Relaxed structures: In4GaAs2Sb3

In In4GaAs2Sb3, every As atom was replaced by N or P. Each began in the structure of In4GaAs2Sb3, and the atoms and the lattice relaxed within its symmetry.

In4GaAs2Sb3 (R3m), relaxed in HSE06:
{"group": "R3m", "cell": {"a": 4.452, "c": 54.53}, "sites": [["As", "3a", 0, 0, 0.1508], ["As", "3a", 0, 0, 0.5477], ["Ga", "3a", 0, 0, 0.4015], ["In", "3a", 0, 0, 0.0003], ["In", "3a", 0, 0, 0.1994], ["In", "3a", 0, 0, 0.5962], ["In", "3a", 0, 0, 0.8024], ["Sb", "3a", 0, 0, 0.3528], ["Sb", "3a", 0, 0, 0.7502], ["Sb", "3a", 0, 0, 0.9487]]}

In4GaN2Sb3 (R3m), unstable to distortion according to a learned potential, relaxed in PBEsol:
{"group": "R3m", "cell": {"a": 4.067, "c": 52.019}, "sites": [["Ga", "3a", 0, 0, 0.406], ["In", "3a", 0, 0, 0.1979], ["In", "3a", 0, 0, 0.5817], ["In", "3a", 0, 0, 0.8143], ["In", "3a", 0, 0, 0.9956], ["N", "3a", 0, 0, 0.1565], ["N", "3a", 0, 0, 0.541], ["Sb", "3a", 0, 0, 0.3554], ["Sb", "3a", 0, 0, 0.7589], ["Sb", "3a", 0, 0, 0.9425]]}

In4GaN2Sb3 (R3m), unstable to distortion according to a learned potential, relaxed in HSE06:
{"group": "R3m", "cell": {"a": 4.105, "c": 51.702}, "sites": [["Ga", "3a", 0, 0, 0.5942], ["In", "3a", 0, 0, 0.0041], ["In", "3a", 0, 0, 0.1862], ["In", "3a", 0, 0, 0.4174], ["In", "3a", 0, 0, 0.802], ["N", "3a", 0, 0, 0.4585], ["N", "3a", 0, 0, 0.8433], ["Sb", "3a", 0, 0, 0.0576], ["Sb", "3a", 0, 0, 0.2416], ["Sb", "3a", 0, 0, 0.6452]]}

In4GaP2Sb3 (R3m), relaxed in r2SCAN:
{"group": "R3m", "cell": {"a": 4.391, "c": 53.965}, "sites": [["Ga", "3a", 0, 0, 0.4023], ["In", "3a", 0, 0, 0.1993], ["In", "3a", 0, 0, 0.5939], ["In", "3a", 0, 0, 0.8043], ["In", "3a", 0, 0, 0.9996], ["P", "3a", 0, 0, 0.1517], ["P", "3a", 0, 0, 0.5466], ["Sb", "3a", 0, 0, 0.3532], ["Sb", "3a", 0, 0, 0.7516], ["Sb", "3a", 0, 0, 0.9476]]}

In4GaP2Sb3 (R3m), relaxed in PBEsol:
{"group": "R3m", "cell": {"a": 4.369, "c": 53.696}, "sites": [["Ga", "3a", 0, 0, 0.5975], ["In", "3a", 0, 0, 0.0005], ["In", "3a", 0, 0, 0.1954], ["In", "3a", 0, 0, 0.4064], ["In", "3a", 0, 0, 0.8007], ["P", "3a", 0, 0, 0.4537], ["P", "3a", 0, 0, 0.8484], ["Sb", "3a", 0, 0, 0.0525], ["Sb", "3a", 0, 0, 0.2482], ["Sb", "3a", 0, 0, 0.6467]]}

In4GaP2Sb3 (R3m), relaxed in HSE06:
{"group": "R3m", "cell": {"a": 4.387, "c": 53.91}, "sites": [["Ga", "3a", 0, 0, 0.5977], ["In", "3a", 0, 0, 0.0004], ["In", "3a", 0, 0, 0.1957], ["In", "3a", 0, 0, 0.406], ["In", "3a", 0, 0, 0.8007], ["P", "3a", 0, 0, 0.4534], ["P", "3a", 0, 0, 0.8483], ["Sb", "3a", 0, 0, 0.0525], ["Sb", "3a", 0, 0, 0.2484], ["Sb", "3a", 0, 0, 0.6469]]}

In4GaP2Sb3 (R3m), held on the lattice of In4GaAs2Sb3, relaxed in r2SCAN:
{"group": "R3m", "cell": {"a": 4.453, "c": 54.571}, "sites": [["Ga", "3a", 0, 0, 0.5978], ["In", "3a", 0, 0, 0.0003], ["In", "3a", 0, 0, 0.1956], ["In", "3a", 0, 0, 0.406], ["In", "3a", 0, 0, 0.8007], ["P", "3a", 0, 0, 0.4533], ["P", "3a", 0, 0, 0.8482], ["Sb", "3a", 0, 0, 0.0525], ["Sb", "3a", 0, 0, 0.2485], ["Sb", "3a", 0, 0, 0.647]]}

In4GaP2Sb3 (R3m), held on the lattice of In4GaAs2Sb3, relaxed in PBEsol:
{"group": "R3m", "cell": {"a": 4.435, "c": 54.277}, "sites": [["Ga", "3a", 0, 0, 0.4025], ["In", "3a", 0, 0, 0.1993], ["In", "3a", 0, 0, 0.5936], ["In", "3a", 0, 0, 0.8048], ["In", "3a", 0, 0, 0.9995], ["P", "3a", 0, 0, 0.1516], ["P", "3a", 0, 0, 0.5464], ["Sb", "3a", 0, 0, 0.3531], ["Sb", "3a", 0, 0, 0.7517], ["Sb", "3a", 0, 0, 0.9474]]}

In4GaP2Sb3 (R3m), held on the lattice of In4GaAs2Sb3, relaxed in HSE06:
{"group": "R3m", "cell": {"a": 4.452, "c": 54.53}, "sites": [["Ga", "3a", 0, 0, 0.5979], ["In", "3a", 0, 0, 0.0004], ["In", "3a", 0, 0, 0.1956], ["In", "3a", 0, 0, 0.4059], ["In", "3a", 0, 0, 0.8006], ["P", "3a", 0, 0, 0.4532], ["P", "3a", 0, 0, 0.8482], ["Sb", "3a", 0, 0, 0.0526], ["Sb", "3a", 0, 0, 0.2485], ["Sb", "3a", 0, 0, 0.6471]]}
